Relaxed structures: ScTaS6

Sheets with different numbers of (001) layers were taken from layered ScTaS6, stacked as in the bulk. Indices refer to the conventional cell of the ordered crystal (Pm). Each sheet stands free in vacuum, and its atoms and in-plane lattice relaxed.

ScTaS6 (Pm), relaxed in optB88-vdW (CP2K):
{"group": "Pm", "cell": {"a": 5.102, "b": 3.455, "c": 8.998, "beta": 97.03}, "sites": [["S", "1a", 0.4737, 0, 0.1737], ["S", "1a", 0.7596, 0, 0.5462], ["S", "1a", 0.8782, 0, 0.1694], ["S", "1b", 0.1248, 0.5, 0.8408], ["S", "1b", 0.2351, 0.5, 0.4373], ["S", "1b", 0.53, 0.5, 0.8335], ["Sc", "1a", 0.2818, 0, 0.6527], ["Ta", "1b", 0.7168, 0.5, 0.3463]]}

A sheet of ScTaS6 (Pm), 1 layer, relaxed in optB88-vdW (CP2K):
8
Lattice="3.4425 0 0 0 5.101 0 0 0 19.0141" pbc="T T F"
S 1.721 0.803 6.536
S 1.721 2.868 6.536
Sc 0 1.836 8.19
S 0 4.386 9.15
S 1.721 1.836 10.126
Ta 1.721 4.386 10.927
S 0 0.321 12.508
S 0 3.35 12.508
